Relaxed structures: WMo3S3Se5

In WMo3S3Se5, one S atom in 6 (site 1 of 3) was replaced by P or Cl. All runs used one cell of 24 atoms, in which the atoms and the lattice relaxed.

WMo3S3Se5 (Pm), relaxed in r2SCAN+D3(BJ):
{"group": "Pm", "cell": {"a": 5.626, "b": 3.251, "c": 12.835, "beta": 90.43}, "sites": [["Mo", "1a", 0.3363, 0, 0.2491], ["Mo", "1a", 0.6745, 0, 0.7528], ["Mo", "1b", 0.8237, 0.5, 0.2494], ["S", "1a", 0.6623, 0, 0.1294], ["S", "1a", 0.6656, 0, 0.3691], ["S", "1b", 0.839, 0.5, 0.8713], ["Se", "1a", 0.3351, 0, 0.6235], ["Se", "1a", 0.3396, 0, 0.8835], ["Se", "1b", 0.1598, 0.5, 0.1197], ["Se", "1b", 0.1652, 0.5, 0.3787], ["Se", "1b", 0.8336, 0.5, 0.6203], ["W", "1b", 0.1654, 0.5, 0.7532]]}

WMo3S3Se5 (Pm), relaxed in rVV10:
{"group": "Pm", "cell": {"a": 5.716, "b": 3.303, "c": 12.933, "beta": 90.54}, "sites": [["Mo", "1a", 0.3358, 0, 0.249], ["Mo", "1a", 0.6757, 0, 0.753], ["Mo", "1b", 0.8223, 0.5, 0.2494], ["S", "1a", 0.6609, 0, 0.1286], ["S", "1a", 0.6652, 0, 0.3699], ["S", "1b", 0.8404, 0.5, 0.8723], ["Se", "1a", 0.3357, 0, 0.6222], ["Se", "1a", 0.3414, 0, 0.8852], ["Se", "1b", 0.1581, 0.5, 0.1182], ["Se", "1b", 0.1648, 0.5, 0.38], ["Se", "1b", 0.8336, 0.5, 0.6188], ["W", "1b", 0.1659, 0.5, 0.7534]]}

WMo3S3Se5 (Pm), relaxed in r2SCAN+rVV10:
{"group": "Pm", "cell": {"a": 5.633, "b": 3.255, "c": 12.919, "beta": 90.49}, "sites": [["Mo", "1a", 0.8237, 0, 0.2494], ["Mo", "1b", 0.3363, 0.5, 0.2491], ["Mo", "1b", 0.6744, 0.5, 0.7528], ["S", "1a", 0.8393, 0, 0.8706], ["S", "1b", 0.662, 0.5, 0.1301], ["S", "1b", 0.6659, 0.5, 0.3685], ["Se", "1a", 0.1596, 0, 0.1204], ["Se", "1a", 0.1656, 0, 0.3781], ["Se", "1a", 0.8333, 0, 0.621], ["Se", "1b", 0.3347, 0.5, 0.6242], ["Se", "1b", 0.3398, 0.5, 0.8827], ["W", "1a", 0.1653, 0, 0.7531]]}

P substituting for S (site 1 of 3) in WMo3S3Se5 (Pm), 1 in 6, relaxed in r2SCAN+D3(BJ):
24
Lattice="-5.6511 -3.2656 0.0293 5.6511 -3.2656 -0.0293 -0.0694 3.2656 12.6232" pbc="T T T"
Se -1.945 -3.266 1.439
Se 3.696 -3.266 1.406
S 0.885 -4.894 1.578
S 0.885 -1.638 1.578
W -0.965 -4.9 3.092
Mo -3.844 -3.266 3.11
Mo 1.809 -3.266 3.087
W -0.965 -1.631 3.092
Se -1.928 -3.266 4.756
Se -4.746 -1.634 4.816
Se 0.905 -1.631 4.787
Se -1.928 0 4.759
Se 4.676 -1.646 7.825
Se -0.975 -1.619 7.855
S 1.874 -3.266 7.961
S 1.856 0 7.961
Mo 0.961 -1.629 9.497
Mo -1.941 0 9.523
Mo 3.708 0 9.484
Mo 0.961 1.629 9.497
S -3.789 0 11.045
P 1.869 0 11.022
Se -0.945 -1.636 11.154
Se -0.945 1.636 11.154

P substituting for S (site 1 of 3) in WMo3S3Se5 (Pm), 1 in 6, relaxed in rVV10:
24
Lattice="-5.741 -3.3173 0.0375 5.741 -3.3173 -0.0375 -0.088 3.3173 12.7568" pbc="T T T"
Se -1.988 -3.317 1.447
Se 3.743 -3.317 1.406
S 0.889 -4.971 1.595
S 0.889 -1.663 1.595
W -0.986 -4.977 3.131
Mo 1.828 -3.317 3.123
W -0.986 -1.657 3.131
Mo -3.915 -3.317 3.154
Se -1.966 -3.317 4.829
Se -1.965 0 4.832
Se -4.826 -1.66 4.897
Se 0.915 -1.657 4.86
Se 4.739 -1.672 7.881
Se -1.002 -1.646 7.918
S 1.892 -3.317 8.029
S 1.873 0 8.029
Mo 0.969 -1.655 9.588
Mo -1.984 0 9.619
Mo 3.755 0 9.571
Mo 0.969 1.655 9.588
P 1.891 0 11.132
S -3.857 0 11.165
Se -0.967 -1.662 11.28
Se -0.967 1.662 11.28

Cl substituting for S (site 1 of 3) in WMo3S3Se5 (Pm), 1 in 6, relaxed in r2SCAN+D3(BJ):
24
Lattice="-5.6348 -3.2675 0.0129 5.6348 -3.2675 -0.0129 -0.0312 3.2675 12.81" pbc="T T T"
Se -1.9 -3.268 1.493
Se 3.736 -3.268 1.484
S 0.918 -4.901 1.642
S 0.918 -1.634 1.642
W -0.93 -4.9 3.161
Mo -3.797 -3.268 3.169
Mo 1.837 -3.268 3.158
W -0.93 -1.635 3.161
Se -1.895 -3.268 4.825
Se -1.893 0 4.823
Se -4.702 -1.634 4.871
Se 0.933 -1.633 4.858
Se 4.687 -1.627 7.947
S 1.84 -3.268 8.037
Se -0.947 -1.64 7.96
S 1.837 0 8.119
Mo 0.976 -1.707 9.604
Mo -1.966 0 9.61
Mo 3.724 0 9.602
Mo 0.976 1.707 9.604
S -3.764 0 11.188
Se -0.942 -1.631 11.251
Cl 1.856 0 11.261
Se -0.942 1.631 11.251

Cl substituting for S (site 1 of 3) in WMo3S3Se5 (Pm), 1 in 6, relaxed in rVV10:
24
Lattice="-5.723 -3.3174 0.0171 5.723 -3.3174 -0.0171 -0.041 3.3174 12.9064" pbc="T T T"
Se -1.938 -3.317 1.482
Se 3.788 -3.317 1.47
S 0.926 -4.976 1.641
S 0.926 -1.659 1.641
W -0.947 -4.974 3.183
Mo -3.864 -3.317 3.193
Mo 1.859 -3.317 3.177
W -0.947 -1.661 3.183
Se -1.93 -3.317 4.879
Se -4.778 -1.659 4.932
Se 0.945 -1.658 4.914
Se -1.928 0 4.878
Se -0.968 -1.666 8
Se 4.755 -1.651 7.983
S 1.862 -3.317 8.086
S 1.861 0 8.166
Mo 0.99 -1.729 9.674
Mo -2.003 0 9.682
Mo 3.771 0 9.671
Mo 0.99 1.729 9.674
S -3.827 0 11.283
Se -0.959 -1.656 11.356
Cl 1.882 0 11.372
Se -0.959 1.656 11.356

Cl substituting for S (site 1 of 3) in WMo3S3Se5 (Pm), 1 in 6, relaxed in r2SCAN+rVV10:
24
Lattice="-5.6411 -3.2711 0.0132 5.6411 -3.2711 -0.0132 -0.0318 3.2711 12.8837" pbc="T T T"
Se -1.902 -3.271 1.509
Se 3.74 -3.271 1.5
S 0.919 -4.906 1.659
S 0.919 -1.636 1.659
W -0.931 -4.905 3.179
Mo -3.802 -3.271 3.188
Mo 1.839 -3.271 3.177
W -0.931 -1.637 3.179
Se -1.896 -3.271 4.844
Se -1.894 0 4.843
Se -4.707 -1.636 4.891
Se 0.934 -1.635 4.878
Se -0.95 -1.642 8.013
Se 4.691 -1.629 8
S 1.842 -3.271 8.09
S 1.838 0 8.173
Mo 0.977 -1.711 9.66
Mo -1.97 0 9.665
Mo 3.727 0 9.658
Mo 0.977 1.711 9.66
S -3.768 0 11.247
Se -0.944 -1.633 11.309
Cl 1.857 0 11.316
Se -0.944 1.633 11.309
